Relaxed structures: Ba2FeNbO6

In Ba2FeNbO6, every Ba atom was replaced by Ca, Sn or Pb. Each began in the structure of Ba2FeNbO6, and the atoms and the lattice relaxed within its symmetry.

Ba2FeNbO6 (P4/mmm), spin-polarized, not the ground state, relaxed in PBEsol (Quantum ESPRESSO):
{"group": "P4/mmm", "cell": {"a": 3.998, "c": 8.236}, "sites": [["Ba", "2h", 0.5, 0.5, 0.2705], ["Fe", "1b", 0, 0, 0.5], ["Nb", "1a", 0, 0, 0], ["O", "2e", 0, 0.5, 0.5], ["O", "2f", 0, 0.5, 0], ["O", "2g", 0, 0, 0.2381]]}

Ca2FeNbO6 (P4/mmm), spin-polarized, unstable to distortion according to a learned potential, relaxed in PBEsol (Quantum ESPRESSO):
{"group": "P4/mmm", "cell": {"a": 3.881, "c": 7.695}, "sites": [["Ca", "2h", 0.5, 0.5, 0.2918], ["Fe", "1b", 0, 0, 0.5], ["Nb", "1a", 0, 0, 0], ["O", "2e", 0, 0.5, 0.5], ["O", "2f", 0, 0.5, 0], ["O", "2g", 0, 0, 0.2536]]}

Pb2FeNbO6 (P4/mmm), held on the lattice of Ba2FeNbO6, spin-polarized, relaxed in PBEsol (Quantum ESPRESSO):
{"group": "P4/mmm", "cell": {"a": 3.997, "c": 8.238}, "sites": [["Fe", "1b", 0, 0, 0.5], ["Nb", "1a", 0, 0, 0], ["O", "2e", 0, 0.5, 0.5], ["O", "2f", 0, 0.5, 0], ["O", "2g", 0, 0, 0.2423], ["Pb", "2h", 0.5, 0.5, 0.2828]]}
